Tetragonal LaHfRh2 from first principles

The starting structure is a calculated one from the Alexandria database (agm001152630).

r2SCAN: meta-GGA DFT (our DFT code), gave the structure
HSE06: hybrid DFT (our DFT code), relaxed for itself

Computing times, on virtual CPUs of a shared AMD EPYC server
Method | k-points | One run
r2SCAN (our DFT code) | 11×11×5 | 32 s on 1 CPU
r2SCAN+SOC (VASP) | 11×11×5 | not given
HSE06 (our DFT code) | 9×9×4 | 66 s on 2 CPUs
HISS (our DFT code) | 9×9×4 | 68 s on 2 CPUs
RPA@r2SCAN (VASP) | n/a | not given
One run is the wall time to compute the 4-atom cell from scratch, at fixed geometry with those k-points, plus any analysis of its bands, orbitals and charges, which differs between methods. The RPA's time for a cell covers about twenty starts of its program, on the primitive cell and several k-meshes, which count as one run.

The plasma energy is the unscreened one, from the bands' slopes on the Fermi surface, which was sampled on a fine grid of its own, and not on the k-mesh. It is not the plasmon's energy, which is shifted by transitions between bands. Among metals that have been measured, Drude fits to optical data mostly come within 10% of such values for simple and noble metals. They are up to about 40% lower for transition metals and their compounds, and lower still for strongly correlated ones. The mean over directions is a root mean square. Spin-orbit coupling can matter with Hf: in tests on metals with 5d elements, it lowered the plasma energy by 5% typically and 17% at most. The resistivity is only the part that phonons cause in a perfect, ordered crystal, by the Boltzmann equation with harmonic phonons and no thermal expansion. In tests, half of 74 compounds measured 1.1 to 2 times r2SCAN's value, or 1.2 to 2.1 times PBEsol's, in part from their defects. A quarter measured more, carbides often several times as much, and a few about a third less than was computed. Spin-orbit coupling is left out, and can matter with Hf: in tests with Ta, W, Re, Ir and Pt, leaving it out put the resistivity 4 to 36% low. With a mean free path under about 3 nm a real metal's resistivity begins to saturate. That is left out, and may be why PBEsol puts titanium's and vanadium's about 25% high. Vanadium's is 60% high in r2SCAN, which makes its coupling too strong. The mean over directions is the inverse of the mean conductivity, and is near a polycrystal's value. HSE06 tends to make a metal's bands too wide and its moments too large, so a GGA is often nearer to measurement.

Formation energy (eV/atom): r2SCAN gives −0.788, HSE06 gives −0.906
Volume per atom (Å³): r2SCAN gives 19.81, HSE06 gives 19.75
Resistivity from phonons at 300 K (mean over directions), in μΩ cm: r2SCAN gives 54.1
Drude plasma energy (mean over directions), in eV: r2SCAN gives 4.54

It has no band gap in r2SCAN. It has none in HSE06 or HISS either.

At 0 K, r2SCAN finds no imaginary vibration in a supercell of 128 atoms. The RPA's numerical error is about 5 meV per atom in a crystal with a clear gap and 15 in one without, or at times three times that, so it doesn't resolve smaller differences. In RPA@r2SCAN (VASP), at the r2SCAN geometry, this crystal's formation energy from the elements is −0.685 eV/atom.

The crystal is tetragonal (P4/mmm). Its primitive cell in fractional coordinates:
a, b, c = 3.279, 3.279, 7.369 Å; α, β, γ = 90°, 90°, 90°
Rh 0.5 0.5 0.2967
Rh 0.5 0.5 0.7033
La 0 0 0
Hf 0 0 0.5